Relaxed structures: HfO2

In HfO2, every Hf atom was replaced by Ti or Zr. Each began in the structure of HfO2, and the atoms and the lattice relaxed within its symmetry.

TiO2 (P42/mnm), held on the lattice of HfO2, relaxed in PBEsol (VASP):
{"group": "P4_2/mnm", "cell": {"a": 4.811, "c": 3.198}, "sites": [["O", "4f", 0.1883, 0.8117, 0.5], ["Ti", "2a", 0, 0, 0]]}
